Relaxed structures from a DFT study of Pb on Y's site in Y2O3 (Ia-3)

They can include metastable forms and reference structures, such as a clean host or a free molecule. Learned potentials proposed many of the starting structures, and made any amorphous part.

A periodic cell (O48PbY31, charge -3), relaxed in HSE06:
80
Lattice="0 0 -10.6087 0 10.6087 0 10.6087 0 0" pbc="T T T"
Y 7.956 7.63 -10.57
Y 2.676 8.248 -10.575
Y 2.582 2.937 -10.53
Pb 0.371 0.372 -10.236
O 3.921 1.405 -9.604
O 6.766 3.928 -9.576
O 1.495 6.641 -9.576
O 1.005 3.921 -9.204
O 6.321 6.768 -9.217
O 4.325 9.139 -9.227
O 8.85 9.07 -9.248
O 6.641 1.032 -9.114
O 9.266 1.729 -9.087
O 3.915 4.26 -9.1
O 9.211 6.284 -9.127
O 1.521 9.267 -8.881
Y 5.311 2.642 -8.32
Y 10.544 7.946 -8.269
Y 2.937 0.079 -8.027
Y 2.289 5.311 -7.968
Y 7.611 5.279 -7.963
Y 8.248 0.034 -7.933
Y 0.079 2.582 -7.672
Y 5.313 7.985 -7.605
O 9.221 4.276 -6.776
O 3.934 6.353 -6.798
O 6.673 9.575 -6.753
O 1.405 1.005 -6.688
O 4.26 1.509 -6.694
O 6.353 3.811 -6.674
O 1.033 6.766 -6.681
O 9.572 9.109 -6.598
O 9.139 1.382 -6.283
O 1.509 3.916 -6.349
O 6.802 6.682 -6.34
O 3.833 9.221 -6.333
Y 10.603 0 -5.278
Y 2.641 2.289 -5.298
Y 7.984 3.004 -5.296
Y 5.305 5.306 -5.303
Y 10.606 5.295 -5.323
Y 2.646 7.611 -5.331
Y 7.967 8.309 -5.281
Y 5.285 10.607 -5.314
O 6.768 1.392 -4.287
O 3.81 3.935 -4.256
O 9.117 6.677 -4.268
O 1.482 9.211 -4.325
O 1.033 1.495 -3.968
O 9.574 3.856 -3.936
O 4.268 6.802 -3.927
O 6.34 9.117 -3.932
O 3.928 1.033 -3.843
O 6.682 4.268 -3.807
O 1.392 6.322 -3.841
O 9.227 9.546 -3.773
Y 5.278 2.646 -2.998
Y 0.039 7.956 -2.979
Y 7.63 0.039 -2.653
Y 2.34 10.544 -2.663
Y 3.003 5.313 -2.625
Y 8.308 5.328 -2.642
Y 0.033 2.676 -2.361
Y 5.328 7.967 -2.3
O 9.07 1.361 -1.758
O 1.382 4.325 -1.47
O 6.677 6.341 -1.492
O 1.361 8.852 -1.538
O 4.011 9.572 -1.5
O 6.284 1.482 -1.398
O 4.276 3.833 -1.388
O 9.545 6.837 -1.381
O 1.727 1.521 -1.342
O 6.837 9.228 -1.063
O 9.108 4.011 -1.037
O 3.856 6.673 -1.035
Y 7.946 2.34 -0.065
Y 0 5.331 -0.006
Y 5.295 5.285 -0.002
Y 5.331 10.603 0.001

A periodic cell (O48PbY31, net moment 1 μB), relaxed in HSE06:
80
Lattice="0 0 -10.6087 0 10.6087 0 10.6087 0 0" pbc="T T T"
O 3.814 1.376 -9.57
O 6.792 3.92 -9.575
O 1.493 6.671 -9.57
O 9.07 9.196 -9.524
O 9.518 1.534 -9.211
O 1.05 3.805 -9.235
O 6.348 6.784 -9.237
O 4.272 9.114 -9.235
O 6.679 1.041 -9.126
O 3.929 4.257 -9.124
O 9.228 6.332 -9.129
O 1.409 9.511 -9.077
Y 5.306 2.646 -8.312
Y 10.603 7.934 -8.299
Y 3.011 -0.001 -7.957
Y 2.308 5.298 -7.965
Y 7.61 5.296 -7.965
Y 8.292 0.002 -7.949
Y 0.007 2.654 -7.608
Y 5.309 7.951 -7.617
O 1.385 1.042 -6.806
O 9.23 4.257 -6.799
O 3.927 6.343 -6.803
O 6.685 9.561 -6.798
O 4.265 1.487 -6.691
O 6.351 3.808 -6.693
O 1.044 6.784 -6.691
O 9.564 9.112 -6.685
O 1.495 3.921 -6.354
O 6.797 6.678 -6.358
O 3.821 9.222 -6.354
O 9.122 1.377 -6.348
Y 2.654 2.3 -5.313
Y 7.959 2.995 -5.31
Y 0.002 5.298 -5.313
Y 5.306 5.298 -5.313
Y 2.654 7.602 -5.316
Y 7.959 8.297 -5.313
Y 0.002 10.603 -5.313
Y 5.306 10.603 -5.313
O 6.792 1.375 -4.272
O 3.816 3.919 -4.268
O 9.118 6.676 -4.272
O 1.49 9.22 -4.279
O 1.049 1.485 -3.941
O 9.569 3.813 -3.935
O 4.262 6.789 -3.933
O 6.348 9.109 -3.936
O 3.929 1.036 -3.828
O 6.686 4.254 -3.823
O 1.383 6.339 -3.828
O 9.229 9.555 -3.82
Y 5.304 2.646 -3.01
Y 10.607 7.942 -3.017
Y 3.003 5.301 -2.661
Y 8.305 5.298 -2.661
Y 2.321 10.594 -2.677
Y 7.602 10.598 -2.669
Y 0.01 2.662 -2.327
Y 5.307 7.95 -2.314
O 9.204 1.088 -1.549
O 1.385 4.264 -1.497
O 6.684 6.34 -1.502
O 3.935 9.556 -1.499
O 6.34 1.482 -1.391
O 4.265 3.813 -1.389
O 9.563 6.791 -1.391
O 1.097 9.062 -1.416
O 1.543 1.4 -1.101
O 9.12 3.927 -1.055
O 3.821 6.676 -1.051
O 6.8 9.22 -1.056
Y 7.943 2.312 -0.017
Y 2.663 3.003 -0.003
Y 0.003 5.298 -0.009
Y 5.307 5.298 -0.009
Y 7.95 7.594 -0.014
Y 2.67 8.284 -0.001
Pb 0.002 10.603 -0.008
Y 5.307 10.603 -0.008

A periodic cell (O48PbY31, charge +1), relaxed in DD-RSH-CAM:
80
Lattice="0 0 -10.6087 0 10.6087 0 10.6087 0 0" pbc="T T T"
Y 7.943 2.294 -10.602
Y 2.66 3.011 -10.584
O 9.178 9.268 -9.65
O 3.836 1.391 -9.561
O 6.798 3.919 -9.57
O 1.481 6.714 -9.565
O 9.649 1.427 -9.272
O 1.05 3.836 -9.22
O 6.353 6.798 -9.235
O 4.226 9.13 -9.23
O 1.338 9.65 -9.184
O 6.714 1.046 -9.128
O 3.919 4.256 -9.12
O 9.225 6.386 -9.13
Y 5.318 2.657 -8.307
Y 0.008 7.943 -8.317
Y 2.304 5.319 -7.954
Y 7.607 5.312 -7.959
Y 3.01 0.027 -7.95
Y 8.315 10.604 -7.944
Y 0.026 2.661 -7.6
Y 5.289 7.954 -7.61
O 1.391 1.05 -6.774
O 9.232 4.257 -6.799
O 3.916 6.354 -6.782
O 6.69 9.563 -6.804
O 4.257 1.491 -6.69
O 6.354 3.828 -6.694
O 1.041 6.799 -6.692
O 9.557 9.122 -6.717
O 9.128 1.382 -6.384
O 1.49 3.92 -6.354
O 6.782 6.692 -6.363
O 3.811 9.234 -6.355
Y 5.304 0.001 -5.309
Y 2.658 2.305 -5.292
Y 7.953 3.002 -5.319
Y 0 5.302 -5.307
Y 5.306 5.307 -5.304
Y 2.652 7.608 -5.298
Y 7.947 8.301 -5.316
Y 0.001 10.606 -5.309
O 6.797 1.375 -4.258
O 3.827 3.918 -4.255
O 9.121 6.686 -4.263
O 1.48 9.226 -4.226
O 1.046 1.483 -3.897
O 9.563 3.807 -3.919
O 4.249 6.782 -3.919
O 6.347 9.121 -3.925
O 3.917 1.041 -3.812
O 6.691 4.248 -3.828
O 1.374 6.353 -3.814
O 9.217 9.561 -3.842
Y 5.31 2.651 -3.003
Y 10.576 7.949 -3.013
Y 2.294 0.007 -2.668
Y 3 5.293 -2.656
Y 8.3 5.295 -2.663
Y 7.596 10.577 -2.662
Y 10.602 2.666 -2.296
Y 5.294 7.949 -2.31
O 1.38 4.226 -1.483
O 6.684 6.348 -1.49
O 3.893 9.558 -1.487
O 9.268 0.96 -1.431
O 6.385 1.482 -1.386
O 4.256 3.813 -1.378
O 9.56 6.768 -1.393
O 0.959 9.18 -1.342
O 9.121 3.894 -1.053
O 1.427 1.338 -0.962
O 3.807 6.692 -1.047
O 6.768 9.218 -1.05
Y 5.301 0.003 -0.005
Pb 10.607 -0.001 -0.003
Y 5.3 5.306 0.001
Y 10.606 5.301 0
Y 7.948 7.597 -0.035
Y 2.665 8.314 -0.007

A periodic cell (O48PbY31, charge -1), relaxed in DD-RSH-CAM:
80
Lattice="0 0 -10.6087 0 10.6087 0 10.6087 0 0" pbc="T T T"
Y 7.953 7.596 -10.594
Y 2.668 8.268 -10.596
O 3.803 1.373 -9.565
O 6.768 3.919 -9.573
O 1.487 6.641 -9.572
O 8.987 9.128 -9.402
O 1.055 3.795 -9.237
O 6.346 6.762 -9.223
O 4.309 9.118 -9.229
O 6.65 1.04 -9.133
O 9.401 1.617 -9.143
O 3.925 4.253 -9.134
O 9.223 6.296 -9.133
O 1.476 9.392 -8.995
Y 5.296 2.638 -8.32
Y 10.59 7.937 -8.283
Y 2.3 5.287 -7.972
Y 7.605 5.281 -7.967
Y 3.012 10.578 -7.958
Y 8.278 0.016 -7.95
Y 10.588 2.652 -7.609
Y 5.322 7.952 -7.609
O 1.383 1.045 -6.817
O 9.219 4.26 -6.775
O 3.928 6.339 -6.8
O 6.686 9.559 -6.773
O 4.262 1.476 -6.695
O 6.347 3.81 -6.691
O 1.046 6.759 -6.691
O 9.566 9.117 -6.653
O 1.485 3.916 -6.358
O 6.797 6.677 -6.354
O 9.128 1.383 -6.311
O 3.844 9.21 -6.35
Y 2.648 2.291 -5.323
Y 7.961 3.001 -5.297
Y 0.003 5.297 -5.312
Y 5.308 5.298 -5.311
Y 2.653 7.597 -5.327
Y 7.966 8.305 -5.3
Y 0.002 10.602 -5.313
Y 5.307 10.604 -5.311
O 6.771 1.387 -4.274
O 3.818 3.92 -4.272
O 9.131 6.681 -4.267
O 1.486 9.215 -4.315
O 1.048 1.478 -3.971
O 3.927 1.038 -3.851
O 9.568 3.837 -3.933
O 4.267 6.788 -3.932
O 6.351 9.121 -3.93
O 6.687 4.257 -3.822
O 1.396 6.335 -3.849
O 9.232 9.552 -3.808
Y 5.29 2.644 -3.016
Y 0.027 7.944 -3.017
Y 7.601 0.017 -2.666
Y 3.01 5.314 -2.657
Y 8.315 5.311 -2.653
Y 2.335 10.58 -2.673
Y 0.025 2.66 -2.34
Y 5.318 7.958 -2.304
O 9.136 1.207 -1.633
O 1.392 4.3 -1.491
O 6.69 6.343 -1.489
O 1.214 8.979 -1.481
O 3.966 9.558 -1.492
O 6.306 1.479 -1.396
O 4.269 3.834 -1.4
O 9.561 6.803 -1.387
O 1.625 1.466 -1.218
O 9.127 3.958 -1.054
O 3.847 6.677 -1.051
O 6.811 9.224 -1.058
Y 7.947 2.328 -0.028
Y 2.661 3.002 -0.032
Y 0.002 5.298 -0.008
Y 5.307 5.298 -0.007
Pb 0.002 10.602 -0.01
Y 5.308 10.604 -0.008

A periodic cell (O48PbY31, charge -2, net moment 1 μB), relaxed in DD-RSH-CAM:
80
Lattice="0 0 -10.6087 0 10.6087 0 10.6087 0 0" pbc="T T T"
Y 5.315 0 -10.607
Y 2.623 2.973 -10.597
Y 5.305 5.302 -10.607
Y 7.971 7.632 -10.571
Y 2.676 8.255 -10.58
Pb 0.192 0.193 -10.417
O 3.854 1.392 -9.578
O 6.757 3.933 -9.563
O 1.491 6.631 -9.569
O 8.948 9.121 -9.309
O 1.03 3.855 -9.217
O 6.343 6.774 -9.211
O 4.319 9.134 -9.22
O 6.631 1.04 -9.118
O 9.294 1.687 -9.1
O 3.917 4.258 -9.121
O 9.216 6.297 -9.123
O 1.509 9.295 -8.922
Y 5.295 2.643 -8.315
Y 10.57 7.938 -8.26
Y 2.972 0.012 -7.986
Y 2.294 5.295 -7.966
Y 7.605 5.287 -7.956
Y 8.255 0.029 -7.933
Y 0.011 2.623 -7.636
Y 5.319 7.971 -7.598
O 1.391 1.031 -6.754
O 9.223 4.268 -6.768
O 3.93 6.351 -6.792
O 6.679 9.567 -6.751
O 4.258 1.488 -6.692
O 6.351 3.817 -6.678
O 1.046 6.757 -6.676
O 9.565 9.117 -6.614
O 1.488 3.917 -6.351
O 9.133 1.389 -6.29
O 6.8 6.686 -6.338
O 3.84 9.223 -6.341
Y 0 0.002 -5.294
Y 5.302 0.002 -5.304
Y 2.643 2.294 -5.314
Y 7.971 3.011 -5.289
Y 0.002 5.305 -5.306
Y 5.308 5.308 -5.301
Y 2.652 7.606 -5.322
Y 7.97 8.315 -5.276
O 6.774 1.397 -4.266
O 3.817 3.931 -4.258
O 9.134 6.693 -4.253
O 1.485 9.216 -4.312
O 1.04 1.491 -3.978
O 3.932 1.046 -3.852
O 9.566 3.858 -3.93
O 4.27 6.8 -3.923
O 6.356 9.134 -3.916
O 6.686 4.271 -3.809
O 1.397 6.343 -3.835
O 9.234 9.561 -3.784
Y 5.286 2.652 -3.004
Y 0.037 7.971 -2.977
Y 2.348 10.57 -2.671
Y 7.632 0.038 -2.638
Y 3.01 5.32 -2.638
Y 8.315 5.333 -2.638
Y 0.028 2.676 -2.354
Y 5.332 7.971 -2.294
O 9.121 1.299 -1.66
O 1.388 4.319 -1.475
O 6.692 6.356 -1.474
O 1.299 8.949 -1.487
O 3.994 9.565 -1.492
O 6.297 1.486 -1.393
O 4.268 3.84 -1.386
O 9.56 6.825 -1.375
O 1.686 1.509 -1.315
O 9.117 3.995 -1.044
O 3.858 6.679 -1.042
O 6.824 9.234 -1.049
Y 7.937 2.349 -0.039
Y 0.002 5.315 0

A periodic cell (O48PbY31, charge -3), relaxed in DD-RSH-CAM:
80
Lattice="0 0 -10.6087 0 10.6087 0 10.6087 0 0" pbc="T T T"
Y 7.959 7.628 -10.566
Y 2.677 8.243 -10.578
Y 5.328 10.604 -10.605
Y 2.584 2.934 -10.541
Pb 0.371 0.372 -10.237
O 3.92 1.405 -9.597
O 6.757 3.927 -9.571
O 1.489 6.64 -9.572
O 1.012 3.921 -9.204
O 6.324 6.76 -9.213
O 4.322 9.143 -9.221
O 8.835 9.05 -9.218
O 6.64 1.037 -9.12
O 9.262 1.721 -9.088
O 3.911 4.254 -9.113
O 9.211 6.281 -9.132
O 1.521 9.263 -8.889
Y 5.307 2.64 -8.322
Y 10.546 7.946 -8.267
Y 2.934 0.068 -8.024
Y 2.287 5.307 -7.969
Y 7.607 5.281 -7.961
Y 8.243 0.031 -7.933
Y 0.068 2.585 -7.674
Y 5.315 7.983 -7.601
O 9.213 4.279 -6.765
O 3.931 6.354 -6.791
O 1.405 1.012 -6.688
O 4.254 1.497 -6.698
O 6.354 3.819 -6.678
O 1.038 6.757 -6.682
O 6.673 9.573 -6.743
O 9.571 9.118 -6.596
O 1.496 3.911 -6.355
O 9.142 1.388 -6.286
O 6.796 6.687 -6.34
O 3.843 9.214 -6.33
Y 10.604 0.004 -5.281
Y 2.64 2.287 -5.302
Y 7.982 3.008 -5.294
Y 5.307 5.307 -5.302
Y 10.605 5.298 -5.323
Y 2.648 7.607 -5.328
Y 7.969 8.315 -5.278
Y 5.286 10.606 -5.312
O 6.76 1.396 -4.284
O 3.818 3.931 -4.255
O 9.125 6.684 -4.263
O 1.477 9.211 -4.328
O 1.037 1.489 -3.969
O 3.926 1.038 -3.852
O 9.572 3.866 -3.936
O 4.269 6.796 -3.922
O 6.345 9.126 -3.926
O 6.686 4.269 -3.813
O 1.395 6.325 -3.849
O 9.226 9.549 -3.779
Y 5.281 2.648 -3.002
Y 0.043 7.96 -2.98
Y 2.342 10.546 -2.663
Y 7.628 0.043 -2.65
Y 3.008 5.315 -2.626
Y 8.314 5.331 -2.639
Y 0.03 2.676 -2.366
Y 5.331 7.969 -2.295
O 9.05 1.391 -1.774
O 1.391 8.836 -1.558
O 1.387 4.323 -1.467
O 6.683 6.346 -1.483
O 4.013 9.571 -1.491
O 6.281 1.477 -1.398
O 4.278 3.843 -1.395
O 9.548 6.83 -1.383
O 1.718 1.521 -1.346
O 6.83 9.226 -1.06
O 9.117 4.013 -1.038
O 3.866 6.673 -1.036
Y 7.946 2.343 -0.063
Y 0.004 5.329 -0.005
Y 5.297 5.286 -0.003

A periodic cell (O48PbY31, net moment 1 μB), relaxed in DD-RSH-CAM:
80
Lattice="0 0 -10.6087 0 10.6087 0 10.6087 0 0" pbc="T T T"
O 3.821 1.379 -9.568
O 6.786 3.917 -9.573
O 1.486 6.675 -9.568
O 9.082 9.196 -9.526
O 9.521 1.522 -9.211
O 1.052 3.812 -9.232
O 6.351 6.777 -9.234
O 4.268 9.121 -9.232
O 6.684 1.043 -9.133
O 3.925 4.254 -9.131
O 9.225 6.336 -9.136
O 1.408 9.513 -9.089
Y 5.306 2.646 -8.316
Y 10.604 7.936 -8.303
Y 3.014 -0.001 -7.958
Y 8.296 0 -7.95
Y 2.304 5.298 -7.966
Y 7.607 5.297 -7.965
Y 0.007 2.654 -7.606
Y 5.308 7.951 -7.614
O 1.388 1.044 -6.799
O 9.227 4.254 -6.792
O 3.923 6.346 -6.796
O 6.689 9.558 -6.792
O 4.263 1.48 -6.695
O 6.354 3.815 -6.697
O 1.047 6.778 -6.695
O 9.563 9.119 -6.689
O 9.129 1.38 -6.352
O 1.488 3.917 -6.357
O 6.79 6.683 -6.36
O 3.828 9.219 -6.357
Y 2.654 2.295 -5.314
Y 7.959 2.998 -5.311
Y 0.002 5.298 -5.313
Y 5.306 5.298 -5.313
Y 2.655 7.599 -5.315
Y 7.96 8.301 -5.313
Y 0.002 10.603 -5.313
Y 5.306 10.603 -5.313
O 6.786 1.378 -4.269
O 3.823 3.914 -4.266
O 9.125 6.68 -4.269
O 1.483 9.217 -4.275
O 1.051 1.478 -3.936
O 9.566 3.819 -3.931
O 4.26 6.782 -3.929
O 6.351 9.117 -3.932
O 3.925 1.039 -3.834
O 6.691 4.252 -3.83
O 1.386 6.342 -3.834
O 9.226 9.553 -3.827
Y 5.305 2.646 -3.013
Y 10.607 7.943 -3.019
Y 3.006 5.3 -2.661
Y 8.31 5.298 -2.66
Y 2.317 10.596 -2.675
Y 7.6 10.598 -2.668
Y 0.009 2.661 -2.323
Y 5.307 7.951 -2.31
O 9.205 1.085 -1.537
O 1.388 4.26 -1.49
O 6.688 6.343 -1.495
O 3.931 9.555 -1.492
O 6.344 1.476 -1.395
O 4.262 3.819 -1.393
O 9.561 6.784 -1.394
O 1.094 9.073 -1.416
O 1.531 1.4 -1.099
O 9.127 3.922 -1.057
O 3.828 6.68 -1.053
O 6.793 9.217 -1.059
Y 7.944 2.308 -0.016
Y 2.662 3.006 -0.004
Y 0.003 5.299 -0.009
Y 5.307 5.298 -0.009
Y 7.951 7.592 -0.013
Y 2.669 8.288 -0.003
Pb 0.002 10.603 -0.008
Y 5.307 10.603 -0.008

A periodic cell (O48PbY31, charge -2, atomic moments summing to 0.5 μB), relaxed in r2SCAN:
80
Lattice="0 0 -10.6087 0 10.6087 0 10.6087 0 0" pbc="T T T"
Y 2.672 8.261 -10.567
O 3.779 1.372 -9.558
O 6.764 3.931 -9.572
O 1.499 6.62 -9.569
O 8.908 9.101 -9.303
O 1.051 3.778 -9.237
O 6.337 6.781 -9.231
O 4.306 9.119 -9.217
O 6.619 1.04 -9.11
O 9.345 1.651 -9.144
O 3.927 4.26 -9.119
O 9.228 6.294 -9.128
O 1.465 9.346 -8.958
Y 5.285 2.639 -8.306
Y 10.577 7.936 -8.254
Y 2.302 5.285 -7.971
Y 7.609 5.29 -7.978
Y 2.972 10.579 -7.965
Y 8.26 0.042 -7.937
Y 10.577 2.645 -7.637
Y 5.322 7.96 -7.614
O 1.371 1.051 -6.831
O 9.217 4.272 -6.786
O 3.928 6.338 -6.807
O 6.672 9.568 -6.771
O 4.259 1.489 -6.683
O 6.338 3.801 -6.68
O 1.038 6.765 -6.677
O 9.573 9.109 -6.632
O 6.802 6.672 -6.352
O 9.119 1.392 -6.303
O 1.488 3.927 -6.35
O 3.823 9.218 -6.337
Y 10.607 0 -5.317
Y 2.639 2.303 -5.325
Y 7.961 2.994 -5.287
Y 5.304 5.304 -5.306
Y 10.604 5.306 -5.302
Y 2.632 7.61 -5.317
Y 7.964 8.309 -5.301
Y 5.306 10.605 -5.302
O 6.78 1.378 -4.273
O 3.802 3.93 -4.271
O 9.102 6.682 -4.267
O 1.479 9.229 -4.316
O 1.041 1.5 -3.99
O 9.568 3.838 -3.936
O 4.257 6.802 -3.936
O 6.342 9.102 -3.926
O 9.219 9.584 -3.851
O 3.932 1.039 -3.844
O 6.673 4.258 -3.808
O 1.378 6.336 -3.828
Y 5.292 2.633 -3
Y 10.584 7.982 -2.975
Y 2.355 10.576 -2.675
Y 2.994 5.324 -2.647
Y 8.309 5.308 -2.644
Y 7.633 10.584 -2.627
Y 0.043 2.672 -2.35
Y 5.308 7.966 -2.3
O 9.103 1.306 -1.701
O 1.392 4.306 -1.49
O 6.682 6.342 -1.508
O 1.306 8.908 -1.508
O 3.977 9.575 -1.499
O 6.293 1.481 -1.381
O 4.271 3.823 -1.391
O 9.585 6.757 -1.389
O 1.654 1.466 -1.265
O 9.111 3.977 -1.035
O 3.839 6.673 -1.04
O 6.758 9.22 -1.024
Pb 10.417 10.417 -0.193
Y 5.292 -0.001 0
Y 7.936 2.354 -0.032
Y 2.645 2.973 -0.03
Y 0 5.292 0
Y 5.307 5.307 -0.004
Y 7.981 7.633 -0.026
